Relaxed structures: Ti2GeSi3

The amount of Ga in Ti2GeSi3 was varied, by putting it in place of one Si atom (site 1 of 3) in cells of 36 and 12 atoms. In each cell the atoms and the lattice relaxed.

Ti2GeSi3 (C222), relaxed in r2SCAN (VASP):
{"group": "C222", "cell": {"a": 4.84, "b": 8.591, "c": 8.34}, "sites": [["Ge", "4j", 0, 0.5, 0.3316], ["Si", "4i", 0, 0, 0.1579], ["Si", "4k", 0.25, 0.25, 0.5852], ["Si", "4k", 0.25, 0.25, 0.9127], ["Ti", "2b", 0, 0.5, 0], ["Ti", "2d", 0, 0, 0.5], ["Ti", "4k", 0.25, 0.25, 0.2487]]}

Ti2GeSi3 (C222), relaxed in PBEsol (GPAW):
{"group": "C222", "cell": {"a": 4.82, "b": 8.574, "c": 8.28}, "sites": [["Ge", "4j", 0, 0.5, 0.331], ["Si", "4i", 0, 0, 0.16], ["Si", "4k", 0.25, 0.25, 0.5836], ["Si", "4k", 0.25, 0.25, 0.914], ["Ti", "2b", 0, 0.5, 0], ["Ti", "2d", 0, 0, 0.5], ["Ti", "4k", 0.25, 0.25, 0.2488]]}

Ti2GeSi3 (C222), relaxed in LDA (CP2K):
{"group": "C222", "cell": {"a": 4.785, "b": 8.487, "c": 8.231}, "sites": [["Ge", "4j", 0, 0.5, 0.3304], ["Si", "4i", 0, 0, 0.1605], ["Si", "4k", 0.25, 0.25, 0.5831], ["Si", "4k", 0.25, 0.25, 0.9148], ["Ti", "2b", 0, 0.5, 0], ["Ti", "2d", 0, 0, 0.5], ["Ti", "4k", 0.25, 0.25, 0.249]]}

Ga substituting for Si (site 1 of 3) in Ti2GeSi3 (C222), 5.56% Ga, relaxed in r2SCAN (VASP):
36
Lattice="0 0 -8.3505 7.2784 -4.3097 0 -7.2758 -4.3054 0" pbc="T T T"
Ti -4.821 -4.304 -8.332
Ti 4.824 -4.311 -8.332
Si -1.201 -6.474 -7.646
Si -3.638 -2.153 -7.61
Si 1.203 -2.141 -7.646
Si -2.417 -4.31 -7.033
Si 2.419 -4.305 -7.033
Si 0 0 -7.018
Ti 1.215 -6.468 -6.265
Ti 3.639 -2.155 -6.283
Ti -1.212 -2.147 -6.265
Ge -4.842 -4.31 -5.575
Ge 0.001 -4.308 -5.582
Ge 4.844 -4.305 -5.575
Si -1.217 -6.456 -4.89
Si -3.638 -2.153 -4.883
Si 1.22 -2.159 -4.89
Ti -2.425 -4.303 -4.167
Ti 2.427 -4.312 -4.167
Ti 0 0 -4.23
Si 3.639 -2.155 -3.457
Si 1.201 -6.474 -3.45
Si -1.198 -2.141 -3.45
Ge -4.874 -4.312 -2.76
Ge 0.001 -4.308 -2.766
Ge 4.876 -4.303 -2.76
Ti -1.235 -6.418 -2.088
Ti -3.638 -2.153 -2.082
Ti 1.238 -2.197 -2.088
Si -2.433 -4.296 -1.312
Si 2.435 -4.319 -1.312
Ga 0 0 -1.349
Si 1.23 -6.444 -0.723
Si -1.227 -2.171 -0.723
Si 3.639 -2.155 -0.742
Ti 0.001 -4.308 -0.001

Ga substituting for Si (site 1 of 3) in Ti2GeSi3 (C222), 5.56% Ga, relaxed in PBEsol (GPAW):
36
Lattice="0 0 -8.2905 7.2471 -4.3011 0 -7.2459 -4.2992 0" pbc="T T T"
Ti -4.803 -4.296 -8.273
Ti 0.001 -4.3 -8.289
Ti 4.804 -4.304 -8.273
Si -1.197 -6.463 -7.603
Si -3.623 -2.15 -7.567
Si 1.198 -2.138 -7.603
Si -2.407 -4.303 -6.964
Si 2.409 -4.297 -6.964
Si 0 0 -6.953
Ti 1.209 -6.456 -6.22
Ti 3.624 -2.151 -6.237
Ti -1.207 -2.144 -6.22
Ge -4.823 -4.303 -5.54
Ge 0.001 -4.3 -5.546
Ge 4.824 -4.298 -5.54
Si -1.213 -6.445 -4.843
Si 1.214 -2.155 -4.843
Si -3.623 -2.15 -4.834
Ti 0 0 -4.198
Ti -2.415 -4.296 -4.137
Ti 2.416 -4.304 -4.137
Si 1.195 -6.462 -3.438
Si 3.624 -2.151 -3.448
Si -1.194 -2.138 -3.438
Ge -4.849 -4.306 -2.736
Ge 0.001 -4.3 -2.739
Ge 4.85 -4.294 -2.736
Ti -1.23 -6.409 -2.075
Ti 1.231 -2.191 -2.075
Ti -3.623 -2.15 -2.067
Ga 0 0 -1.357
Si -2.423 -4.291 -1.321
Si 2.424 -4.309 -1.321
Si 1.227 -6.429 -0.703
Si -1.226 -2.171 -0.703
Si 3.624 -2.151 -0.723

Ga substituting for Si (site 1 of 3) in Ti2GeSi3 (C222), 5.56% Ga, relaxed in LDA (CP2K):
36
Lattice="0 0 -8.2362 7.1943 -4.2578 0 -7.1922 -4.2543 0" pbc="T T T"
Ti -4.77 -4.252 -8.221
Ti 4.772 -4.26 -8.221
Si -1.188 -6.395 -7.56
Si 1.19 -2.117 -7.56
Si -3.596 -2.127 -7.526
Si -2.39 -4.259 -6.914
Si 2.392 -4.253 -6.914
Si 0 0 -6.907
Ti 1.201 -6.39 -6.178
Ti -1.198 -2.122 -6.178
Ti 3.597 -2.129 -6.191
Ge -4.789 -4.258 -5.511
Ge 0.001 -4.256 -5.518
Ge 4.791 -4.254 -5.511
Si -1.202 -6.379 -4.804
Si -3.596 -2.127 -4.797
Si 1.204 -2.133 -4.804
Ti 0 0 -4.166
Ti -2.397 -4.252 -4.112
Ti 2.399 -4.26 -4.112
Si 1.188 -6.394 -3.423
Si -1.186 -2.118 -3.423
Si 3.597 -2.129 -3.428
Ge -4.819 -4.258 -2.709
Ge 0.001 -4.256 -2.716
Ge 4.821 -4.254 -2.709
Ti -1.219 -6.345 -2.061
Ti 1.221 -2.167 -2.061
Ti -3.596 -2.127 -2.054
Si 2.407 -4.267 -1.317
Si -2.405 -4.246 -1.317
Ga 0 0 -1.346
Si 1.214 -6.367 -0.694
Si -1.212 -2.145 -0.694
Si 3.597 -2.129 -0.711
Ti 0.001 -4.256 0

Ga substituting for Si (site 1 of 3) in Ti2GeSi3 (C222), 16.7% Ga, relaxed in r2SCAN (VASP):
12
Lattice="-4.8741 0.0021 0 -2.4389 4.3293 0 0 0 -8.3802" pbc="T T T"
Ti -2.437 0.001 -8.341
Si -1.219 2.165 -7.7
Si 0 0 -7.036
Ti -3.657 2.166 -6.288
Ge -2.437 0.001 -5.591
Si -1.219 2.165 -4.905
Ti 0 0 -4.228
Si -3.657 2.166 -3.448
Ge -2.437 0.001 -2.753
Ti -1.219 2.165 -2.118
Ga 0 0 -1.342
Si -3.657 2.166 -0.722

Ga substituting for Si (site 1 of 3) in Ti2GeSi3 (C222), 16.7% Ga, relaxed in PBEsol (GPAW):
12
Lattice="-4.8534 0.0003 0 -2.4269 4.3211 0 0 0 -8.3217" pbc="T T T"
Ti -2.427 0 -8.282
Si -1.213 2.161 -7.653
Si 0 0 -6.972
Ti -3.64 2.161 -6.242
Ge -2.427 0 -5.555
Si -1.213 2.161 -4.861
Ti 0 0 -4.199
Si -3.64 2.161 -3.439
Ge -2.427 0 -2.731
Ti -1.213 2.161 -2.104
Ga 0 0 -1.354
Si -3.64 2.161 -0.699

Ga substituting for Si (site 1 of 3) in Ti2GeSi3 (C222), 16.7% Ga, relaxed in LDA (CP2K):
12
Lattice="-4.8137 0.0017 0 -2.4083 4.2771 0 0 0 -8.2636" pbc="T T T"
Ti -2.407 0.001 -8.229
Si -1.204 2.139 -7.605
Si 0 0 -6.925
Ti -3.611 2.139 -6.198
Ge -2.407 0.001 -5.525
Si -1.204 2.139 -4.819
Ti 0 0 -4.166
Si -3.611 2.139 -3.42
Ge -2.407 0.001 -2.703
Ti -1.204 2.139 -2.088
Ga 0 0 -1.341
Si -3.611 2.139 -0.697
